Relaxed structures from a DFT study of Ba on Zr's site in ZrO2 (P21/c)

They can include metastable forms and reference structures, such as a clean host or a free molecule. Learned potentials proposed many of the starting structures, and made any amorphous part.

A periodic cell (BaO48Zr23, charge +1, net moment 1 μB), relaxed in DD-RSH-CAM:
72
Lattice="6.0144 -5.2253 -5.2696 6.0144 5.2253 -5.2696 3.4302 0 10.5104" pbc="T T T"
O 8.508 0.829 -7.101
Zr 10.22 -0.29 -6.838
O 8.969 -1.878 -5.893
O 10.965 1.204 -5.444
O 6.27 -1.347 -5.156
O 11.366 -1.277 -5.137
O 8.007 1.811 -4.501
Zr 9.843 2.586 -4.408
Zr 9.892 -2.293 -4.059
Zr 6.878 0.208 -3.787
Zr 12.112 0.238 -3.794
O 8.697 -0.722 -3.505
O 8.029 -3.105 -2.952
O 5.311 1.275 -2.782
O 10.582 1.418 -2.805
O 5.275 -3.861 -2.675
O 5.804 -1.296 -2.582
O 10.933 -1.277 -2.519
O 5.655 3.748 -2.491
O 12.912 0.97 -1.98
O 8.018 -4.096 -1.924
O 7.678 0.973 -1.92
O 2.47 0.881 -1.774
Zr 14.525 -0.251 -1.596
Zr 4.218 -0.239 -1.563
Zr 9.355 -0.154 -1.562
Zr 6.498 -2.771 -1.245
Zr 6.442 2.364 -1.136
O 2.923 -1.669 -0.77
O 8.146 -1.583 -0.796
O 8.152 3.641 -0.839
O 10.097 1.292 -0.181
O 4.882 1.249 -0.122
O 5.378 -1.35 0.008
O 10.466 -1.263 0.104
O 7.298 -3.597 0.597
O 12.478 1.588 0.715
O 7.266 1.676 0.693
Zr 8.906 -2.371 1.015
Zr 8.935 2.819 1.052
Ba 1.241 -0.081 1.288
Zr 6.032 0.232 1.463
Zr 11.199 0.195 1.488
O 7.69 -0.947 1.827
O 7.713 4.251 1.85
O 3.446 -0.968 1.946
O 12.785 -1.042 1.918
O 9.652 -3.871 2.378
O 9.643 1.342 2.423
O 4.58 1.407 2.498
O 10.009 -1.316 2.683
O 10.064 3.881 2.673
O 5.221 -1.193 2.938
O 6.885 1.002 3.322
Zr 8.441 -0.227 3.699
Zr 10.661 -2.745 3.95
Zr 3.575 -0.246 3.873
Zr 5.632 2.431 4.14
Zr 10.688 2.355 4.061
Zr 5.708 -2.91 4.175
O 7.309 -1.68 4.524
O 7.13 3.68 4.536
O 9.263 -3.881 4.956
O 9.196 1.157 5.086
O 4.13 1.273 5.13
O 9.436 3.701 5.113
O 4.52 -1.302 5.42
O 6.427 1.622 5.987
Zr 8.026 2.788 6.334
Zr 8.161 -2.464 6.361
Zr 5.215 0.189 6.809
O 6.877 -0.984 7.135

A periodic cell (BaO48Zr23), relaxed in DD-RSH-CAM:
72
Lattice="6.0144 -5.2253 -5.2696 6.0144 5.2253 -5.2696 3.4302 0 10.5104" pbc="T T T"
O 8.472 0.787 -7.068
Zr 10.199 -0.266 -6.785
O 8.97 -1.897 -5.888
O 10.952 1.23 -5.409
O 6.305 -1.345 -5.14
O 11.356 -1.273 -5.116
O 8.023 1.842 -4.472
Zr 9.848 2.729 -4.274
Zr 9.886 -2.322 -4.054
Zr 6.903 0.224 -3.78
Zr 12.079 0.255 -3.796
O 8.709 -0.725 -3.509
O 8.039 -3.101 -2.932
O 5.317 1.283 -2.781
O 10.544 1.379 -2.79
O 5.234 -3.831 -2.638
O 5.797 -1.285 -2.564
O 10.928 -1.309 -2.515
O 5.609 3.737 -2.44
O 12.89 0.958 -1.975
O 8.022 -4.076 -1.888
O 7.673 0.951 -1.9
O 2.453 0.869 -1.771
Zr 14.509 -0.257 -1.621
Zr 4.203 -0.225 -1.554
Zr 9.369 -0.158 -1.559
Zr 6.477 -2.767 -1.215
Zr 6.445 2.356 -1.123
O 8.177 3.6 -0.88
O 2.996 -1.737 -0.833
O 8.147 -1.585 -0.791
O 10.102 1.287 -0.178
O 4.888 1.251 -0.115
O 5.394 -1.321 0.039
O 10.479 -1.269 0.101
O 7.282 -3.571 0.628
O 7.265 1.68 0.714
O 12.462 1.64 0.757
Zr 8.917 -2.378 1.003
Zr 8.942 2.819 1.033
Ba 1.05 -0.014 1.358
Zr 6.051 0.188 1.493
Zr 11.207 0.211 1.484
O 7.747 -0.927 1.82
O 3.208 -0.833 1.807
O 7.717 4.264 1.823
O 12.815 -0.994 1.9
O 9.648 -3.874 2.361
O 9.651 1.356 2.428
O 4.606 1.378 2.499
O 10.039 -1.327 2.681
O 10.077 3.89 2.654
O 5.258 -1.306 2.894
O 6.897 0.976 3.36
Zr 3.614 -0.306 3.736
Zr 8.48 -0.222 3.707
Zr 10.657 -2.758 3.953
Zr 5.629 2.409 4.143
Zr 10.727 2.37 4.083
Zr 5.714 -2.856 4.154
O 7.372 -1.691 4.527
O 7.132 3.664 4.522
O 9.215 -3.861 4.923
O 4.136 1.23 5.095
O 9.211 1.156 5.102
O 9.433 3.692 5.088
O 4.527 -1.315 5.387
O 6.408 1.655 6.016
Zr 8.019 2.79 6.341
Zr 8.147 -2.426 6.37
Zr 5.188 0.18 6.774
O 6.887 -0.933 7.104

A periodic cell (BaO48Zr23, charge -2), relaxed in DD-RSH-CAM:
72
Lattice="6.0144 -5.2253 -5.2696 6.0144 5.2253 -5.2696 3.4302 0 10.5104" pbc="T T T"
O 8.503 0.854 -7.097
Zr 10.267 -0.206 -6.83
Zr 7.365 -2.794 -6.374
Zr 7.319 2.386 -6.4
O 9.098 -1.677 -6.136
O 10.966 1.23 -5.36
O 6.246 -1.265 -5.146
O 11.421 -1.263 -5.138
O 8.124 -3.192 -4.52
O 8.054 1.811 -4.448
Zr 9.831 -2.342 -4.199
Zr 9.875 2.769 -4.198
Zr 6.913 0.213 -3.754
Zr 12.065 0.226 -3.747
O 8.691 -0.777 -3.463
O 5.333 1.25 -2.791
O 10.504 1.357 -2.754
O 5.228 -3.781 -2.627
O 5.859 -1.334 -2.531
O 10.94 -1.309 -2.511
O 5.612 3.68 -2.441
O 12.813 0.881 -1.868
O 2.523 0.874 -1.814
O 7.662 0.882 -1.838
O 7.785 -4.322 -1.575
Zr 14.521 -0.226 -1.591
Zr 4.253 -0.252 -1.547
Zr 9.386 -0.199 -1.54
Zr 6.511 -2.861 -1.106
Zr 6.46 2.348 -1.096
O 3.014 -1.714 -0.784
O 8.218 -1.708 -0.813
O 8.203 3.463 -0.833
O 4.915 1.247 -0.132
O 10.082 1.28 -0.14
O 5.387 -1.294 0.09
O 10.508 -1.255 0.124
O 7.236 1.711 0.8
O 12.404 1.733 0.793
O 7.209 -3.431 0.867
Zr 8.958 -2.383 1.089
Zr 8.946 2.814 1.063
Ba 1.006 0.04 1.43
Zr 11.218 0.229 1.503
Zr 6.033 0.19 1.553
O 7.806 -0.855 1.81
O 12.924 -0.857 1.758
O 7.767 4.336 1.799
O 3.097 -0.895 1.919
O 9.669 -3.889 2.427
O 4.527 1.381 2.509
O 9.64 1.36 2.472
O 10.09 -1.336 2.737
O 10.107 3.888 2.675
O 5.227 -1.343 2.84
O 6.844 0.924 3.412
Zr 8.519 -0.23 3.722
Zr 3.433 -0.223 3.798
Zr 5.604 2.407 4.132
Zr 5.672 -2.828 4.16
O 7.186 3.571 4.449
O 7.353 -1.694 4.493
O 9.109 -3.86 4.941
O 9.217 1.199 5.109
O 9.459 3.726 5.109
O 4.111 1.28 5.153
O 4.499 -1.27 5.388
O 6.396 1.687 6.04
Zr 8.038 2.791 6.325
Zr 8.148 -2.424 6.359
Zr 5.197 0.199 6.797
O 6.918 -0.925 7.107

A periodic cell (BaO48Zr23, charge -1, net moment 1 μB), relaxed in HSE06:
72
Lattice="6.0144 -5.2253 -5.2696 6.0144 5.2253 -5.2696 3.4302 0 10.5104" pbc="T T T"
O 8.515 0.867 -7.089
Zr 10.29 -0.233 -6.888
Zr 7.351 -2.784 -6.367
O 9.104 -1.7 -6.166
O 10.959 1.204 -5.399
O 6.223 -1.268 -5.171
O 11.435 -1.264 -5.166
O 8.088 -3.148 -4.479
O 7.991 1.842 -4.437
Zr 9.84 2.618 -4.362
Zr 9.822 -2.31 -4.201
Zr 6.871 0.193 -3.758
Zr 12.081 0.217 -3.745
O 8.702 -0.712 -3.505
O 5.305 1.246 -2.78
O 10.518 1.423 -2.755
O 5.288 -3.829 -2.672
O 5.877 -1.351 -2.554
O 10.949 -1.269 -2.526
O 5.664 3.693 -2.497
O 2.513 0.853 -1.774
O 7.641 0.874 -1.831
O 12.804 0.869 -1.846
O 7.781 -4.362 -1.58
Zr 4.262 -0.257 -1.558
Zr 14.535 -0.214 -1.566
Zr 9.373 -0.188 -1.548
Zr 6.531 -2.865 -1.142
Zr 6.451 2.362 -1.105
O 8.235 -1.73 -0.854
O 2.954 -1.693 -0.775
O 8.208 3.464 -0.842
O 4.888 1.248 -0.128
O 10.055 1.272 -0.126
O 5.383 -1.323 0.056
O 10.506 -1.255 0.114
O 7.209 1.734 0.806
O 12.395 1.715 0.792
O 7.198 -3.423 0.857
Zr 8.945 -2.375 1.1
Zr 8.933 2.817 1.078
Ba 1.21 -0.047 1.389
Zr 5.989 0.24 1.511
Zr 11.195 0.208 1.518
O 12.908 -0.87 1.746
O 7.757 -0.843 1.78
O 7.781 4.366 1.782
O 3.411 -0.964 1.989
O 9.654 -3.877 2.467
O 9.607 1.349 2.48
O 4.479 1.431 2.521
O 10.07 -1.324 2.725
O 10.095 3.878 2.689
O 5.219 -1.197 2.944
O 6.81 0.937 3.399
Zr 8.468 -0.229 3.703
Zr 3.438 -0.183 3.917
Zr 5.589 2.433 4.138
Zr 10.688 2.373 4.085
Zr 5.654 -2.879 4.2
O 7.198 3.56 4.425
O 7.315 -1.715 4.461
O 9.127 -3.893 4.993
O 9.172 1.198 5.11
O 9.468 3.745 5.13
O 4.09 1.297 5.202
O 4.503 -1.277 5.436
O 6.383 1.69 6.048
Zr 8.044 2.792 6.314
Zr 8.17 -2.47 6.352
Zr 5.213 0.202 6.833
O 6.923 -0.944 7.106

A periodic cell (BaO48Zr23, charge -1, net moment 1 μB), relaxed in DD-RSH-CAM:
72
Lattice="6.0144 -5.2253 -5.2696 6.0144 5.2253 -5.2696 3.4302 0 10.5104" pbc="T T T"
O 8.523 0.885 -7.12
Zr 10.278 -0.227 -6.884
Zr 7.356 -2.785 -6.367
O 9.084 -1.656 -6.138
O 10.961 1.212 -5.397
O 6.213 -1.284 -5.157
O 11.425 -1.262 -5.155
O 8.123 -3.187 -4.52
O 8.019 1.796 -4.477
Zr 9.844 2.622 -4.363
Zr 9.821 -2.307 -4.201
Zr 6.873 0.188 -3.761
Zr 12.083 0.216 -3.744
O 8.679 -0.755 -3.469
O 5.315 1.241 -2.791
O 10.529 1.418 -2.767
O 5.286 -3.821 -2.667
O 5.865 -1.346 -2.545
O 10.938 -1.266 -2.514
O 5.644 3.686 -2.485
O 7.656 0.904 -1.859
O 12.815 0.886 -1.861
O 2.529 0.879 -1.807
O 7.803 -4.322 -1.602
Zr 4.257 -0.257 -1.559
Zr 14.528 -0.221 -1.566
Zr 9.364 -0.19 -1.544
Zr 6.532 -2.858 -1.138
Zr 6.457 2.363 -1.107
O 2.945 -1.677 -0.76
O 8.212 -1.7 -0.822
O 8.191 3.494 -0.815
O 4.911 1.248 -0.14
O 10.068 1.278 -0.137
O 5.371 -1.325 0.061
O 10.49 -1.253 0.124
O 7.208 -3.445 0.842
O 7.231 1.715 0.782
O 12.406 1.693 0.771
Zr 8.94 -2.374 1.103
Zr 8.932 2.822 1.078
Ba 1.204 -0.043 1.405
Zr 6.004 0.248 1.51
Zr 11.195 0.208 1.515
O 7.745 -0.866 1.809
O 12.894 -0.889 1.766
O 7.763 4.339 1.812
O 3.393 -0.991 2.018
O 9.664 -3.878 2.454
O 4.507 1.433 2.506
O 9.618 1.355 2.47
O 10.057 -1.322 2.736
O 10.089 3.886 2.694
O 5.214 -1.189 2.944
O 6.826 0.952 3.38
Zr 8.467 -0.234 3.713
Zr 3.429 -0.176 3.915
Zr 5.597 2.432 4.131
Zr 10.693 2.37 4.08
Zr 5.663 -2.884 4.199
O 7.3 -1.701 4.483
O 7.182 3.581 4.453
O 9.134 -3.894 4.981
O 9.191 1.186 5.099
O 9.461 3.726 5.129
O 4.103 1.304 5.189
O 4.49 -1.269 5.436
O 6.399 1.668 6.023
Zr 8.032 2.788 6.319
Zr 8.161 -2.468 6.357
Zr 5.212 0.204 6.829
O 6.912 -0.96 7.124

A periodic cell (BaO48Zr23, charge +2), relaxed in r2SCAN:
72
Lattice="6.0144 -5.2253 -5.2696 6.0144 5.2253 -5.2696 3.4302 0 10.5104" pbc="T T T"
O 8.514 0.851 -7.051
Zr 10.301 -0.246 -6.928
O 9.082 -1.771 -5.98
O 11.007 1.136 -5.416
O 6.165 -1.136 -5.26
O 11.476 -1.284 -5.151
O 7.035 -3.237 -4.514
Zr 9.883 2.476 -4.467
O 7.994 1.836 -4.423
Zr 9.989 -2.26 -4.156
Zr 4.756 -2.389 -4.106
Zr 6.857 0.204 -3.783
Zr 12.148 0.234 -3.735
O 8.618 -0.917 -3.475
O 5.307 1.259 -2.769
O 10.582 1.412 -2.769
O 5.2 -3.836 -2.649
O 5.877 -1.324 -2.559
O 10.993 -1.265 -2.547
O 5.724 3.734 -2.538
O 7.689 0.906 -1.88
O 12.93 0.931 -1.853
O 7.81 -4.283 -1.728
O 2.504 0.898 -1.715
Zr 9.375 -0.197 -1.551
Zr 4.267 -0.238 -1.533
Zr 6.528 -2.854 -1.195
Zr 6.479 2.362 -1.147
O 8.196 3.534 -0.869
O 8.21 -1.688 -0.834
O 2.922 -1.633 -0.697
O 4.852 1.272 -0.106
O 10.071 1.291 -0.139
O 5.385 -1.343 0.049
O 10.506 -1.231 0.092
O 7.239 1.713 0.748
O 7.244 -3.48 0.784
O 12.471 1.66 0.776
Zr 8.976 2.792 1.049
Zr 8.921 -2.344 1.085
Ba 1.525 -0.289 1.373
Zr 11.2 0.22 1.502
Zr 6.021 0.269 1.466
O 12.825 -0.983 1.844
O 7.683 -0.881 1.81
O 7.791 4.294 1.828
O 3.813 -1.15 2.178
O 9.629 -3.865 2.504
O 9.601 1.341 2.465
O 4.388 1.417 2.511
O 10.039 -1.273 2.669
O 10.123 3.861 2.678
O 5.078 -1.16 2.893
O 6.758 0.97 3.361
Zr 8.437 -0.172 3.701
Zr 8.548 4.933 3.656
Zr 10.791 -2.664 3.967
Zr 3.414 -0.092 4.017
Zr 10.683 2.368 4.07
Zr 5.696 -2.897 4.22
Zr 5.59 2.451 4.163
O 7.273 -1.666 4.487
O 7.195 3.601 4.461
O 9.384 -3.809 5.145
O 9.147 1.29 5.095
O 9.497 3.816 5.144
O 4.079 1.346 5.252
O 4.531 -1.257 5.442
O 6.405 1.663 6.035
Zr 8.069 2.801 6.314
Zr 5.223 0.212 6.852
O 6.9 -0.958 7.165
